Relaxed structures: Y6RuSb2

One point defect at a time was put into Y6RuSb2: Y vacancy (11-fold site); Y vacancy (12-fold site); Ru interstitial. The perfect cell has 27 atoms. Its lattice was held, and the atoms relaxed.

Y6RuSb2 (P-62m), relaxed in PBEsol:
{"group": "P-62m", "cell": {"a": 8.137, "c": 4.107}, "sites": [["Ru", "1a", 0, 0, 0], ["Sb", "2d", "1/3", "2/3", 0.5], ["Y", "3f", 0, 0.5995, 0], ["Y", "3g", 0, 0.2382, 0.5]]}

A neutral Y vacancy (11-fold site) in Y6RuSb2 (P-62m), 27-atom cell, relaxed in r2SCAN:
26
Lattice="8.2229 0 4.2026 -4.1114 7.1212 4.2026 -4.1114 -7.1212 4.2026" pbc="T T T"
Y -0.931 -1.662 2.043
Y 1.905 -0.025 2.043
Y -1.012 1.753 2.027
Y -2.37 -4.254 4.183
Y 1.636 -2.834 4.158
Y 4.869 -0.075 4.183
Y -3.16 -0.031 4.24
Y 1.607 2.721 4.24
Y -2.462 4.265 4.198
Ru 0.075 -0.129 4.267
Y -0.965 1.672 6.235
Sb -0.067 -4.797 6.297
Sb -4.026 -2.385 6.345
Sb 4.188 -2.34 6.297
Sb 4.079 2.294 6.345
Sb -4.123 2.367 6.251
Sb 0.012 4.754 6.251
Y 3.055 -5.291 6.46
Y -0.904 -1.746 6.528
Y 1.964 -0.09 6.528
Y -3.288 0.048 8.385
Y 1.602 2.871 8.385
Ru -0.223 0.386 8.472
Y -0.935 -1.699 10.353
Y 1.938 -0.04 10.353
Ru 0.001 -0.002 12.531

A neutral Y vacancy (11-fold site) in Y6RuSb2 (P-62m), 27-atom cell, relaxed in PBEsol:
26
Lattice="8.1365 0 4.1071 -4.0683 7.0464 4.1071 -4.0683 -7.0464 4.1071" pbc="T T T"
Y -0.935 -1.666 1.999
Y 1.91 -0.023 1.999
Y -0.989 1.712 1.997
Y -2.343 -4.2 4.097
Y 1.626 -2.816 4.076
Y 4.809 -0.071 4.097
Y -3.155 -0.035 4.132
Y 1.607 2.715 4.132
Y -2.435 4.217 4.086
Ru 0.071 -0.123 4.163
Y -0.965 1.672 6.074
Sb -4.076 2.34 6.103
Sb 0.012 4.7 6.103
Sb -0.053 -4.736 6.166
Sb -3.99 -2.363 6.194
Sb 4.128 -2.322 6.166
Sb 4.041 2.274 6.194
Y 3.022 -5.233 6.328
Y -0.898 -1.718 6.361
Y 1.937 -0.081 6.361
Y -3.26 0.05 8.198
Y 1.586 2.848 8.198
Ru -0.216 0.373 8.278
Y -0.928 -1.686 10.134
Y 1.924 -0.039 10.134
Ru 0.009 -0.016 12.246

A neutral Y vacancy (12-fold site) in Y6RuSb2 (P-62m), 27-atom cell, relaxed in r2SCAN:
26
Lattice="8.2229 0 4.2026 -4.1114 7.1212 4.2026 -4.1114 -7.1212 4.2026" pbc="T T T"
Y -0.931 -1.59 2.049
Y 1.842 0.011 2.049
Y -2.444 4.232 4.121
Y -2.534 -4.281 4.186
Y 1.601 -2.773 4.158
Y -3.132 0.091 4.205
Y 4.975 0.054 4.186
Y 1.487 2.758 4.205
Ru 0.061 -0.105 4.34
Sb -0.055 -4.775 6.327
Sb -4.036 -2.331 6.301
Sb 4.163 -2.34 6.327
Sb 4.037 2.329 6.301
Sb -4.134 2.409 6.284
Sb -0.019 4.785 6.284
Y -0.944 -1.724 6.391
Y 1.965 -0.045 6.391
Y -0.981 1.7 6.383
Y -3.31 0.006 8.392
Ru -0.103 0.178 8.41
Y 1.649 2.87 8.392
Y 1.826 -3.164 8.597
Y -1 1.731 10.428
Y -0.928 -1.706 10.455
Y 1.942 -0.049 10.455
Ru -0.019 0.032 12.486

A neutral Y vacancy (12-fold site) in Y6RuSb2 (P-62m), 27-atom cell, relaxed in PBEsol:
26
Lattice="8.1365 0 4.1071 -4.0683 7.0464 4.1071 -4.0683 -7.0464 4.1071" pbc="T T T"
Y -0.937 -1.586 2.025
Y 1.842 0.018 2.025
Y -2.548 -4.243 4.105
Y 1.597 -2.766 4.08
Y -3.124 0.106 4.098
Y 4.949 0.085 4.105
Y 1.47 2.759 4.098
Y -2.403 4.162 4.059
Ru 0.027 -0.046 4.221
Sb -4.03 -2.308 6.148
Sb 4.014 2.336 6.148
Sb -0.042 -4.717 6.157
Sb 4.105 -2.322 6.157
Y -0.961 -1.715 6.193
Y 1.966 -0.025 6.193
Sb -4.083 2.386 6.171
Sb -0.025 4.729 6.171
Y -0.96 1.663 6.297
Y -3.305 -0.006 8.216
Ru 0.008 -0.014 8.215
Y 1.657 2.86 8.216
Y 1.737 -3.009 8.307
Y -0.97 1.681 10.133
Y -0.947 -1.7 10.262
Y 1.945 -0.03 10.262
Ru -0.013 0.022 12.219

A neutral Ru interstitial in Y6RuSb2 (P-62m), 27-atom cell, relaxed in r2SCAN:
28
Lattice="8.2229 0 4.2026 -4.1114 7.1212 4.2026 -4.1114 -7.1212 4.2026" pbc="T T T"
Y -0.814 -1.53 1.976
Y 2.112 0.061 2.454
Y -0.898 1.8 2.454
Y -2.509 -4.467 4.125
Y 1.642 -2.811 4.24
Y -3.15 -0.044 4.24
Ru -0.014 -0.145 4.33
Y 4.816 0.188 4.336
Y -2.141 4.205 4.336
Y 1.829 3.047 4.456
Sb 0.012 -4.74 6.272
Sb -4.006 -2.42 6.272
Y -0.977 -1.814 6.29
Sb 4.194 -2.348 6.351
Sb -4.025 2.398 6.351
Y 1.975 -0.01 6.479
Y -0.892 1.645 6.479
Sb 4.156 2.419 6.515
Sb 0.121 4.748 6.515
Y 3.277 5.556 6.66
Ru -0.18 -0.433 8.437
Ru 3.215 -6.347 8.456
Y 1.698 -3.058 8.458
Ru -6.999 -0.449 8.455
Y -3.392 -0.119 8.457
Y 1.765 2.935 8.502
Y 2.088 -0.008 10.204
Y -0.945 1.743 10.205

A neutral Ru interstitial in Y6RuSb2 (P-62m), 27-atom cell, relaxed in PBEsol:
28
Lattice="8.1365 0 4.1071 -4.0683 7.0464 4.1071 -4.0683 -7.0464 4.1071" pbc="T T T"
Y -0.811 -1.525 1.912
Y 2.088 0.068 2.455
Y -0.881 1.783 2.454
Y -2.482 -4.42 4.048
Y 1.619 -2.798 4.143
Y -3.129 -0.057 4.143
Ru -0.05 -0.205 4.237
Y 4.77 0.178 4.241
Y -2.127 4.161 4.241
Y 1.831 3.052 4.349
Sb 0.014 -4.7 6.128
Sb -3.973 -2.398 6.128
Sb 4.152 -2.334 6.203
Y -0.98 -1.818 6.162
Sb -3.993 2.369 6.203
Y 1.964 -0.012 6.306
Y -0.888 1.635 6.307
Sb 4.123 2.395 6.372
Sb 0.117 4.708 6.372
Y 3.245 5.5 6.512
Ru -0.153 -0.386 8.234
Ru 3.18 -6.246 8.268
Y 1.697 -3.046 8.264
Ru -6.894 -0.426 8.268
Y -3.383 -0.113 8.264
Y 1.747 2.906 8.288
Y 2.075 -0.006 9.943
Y -0.938 1.733 9.944
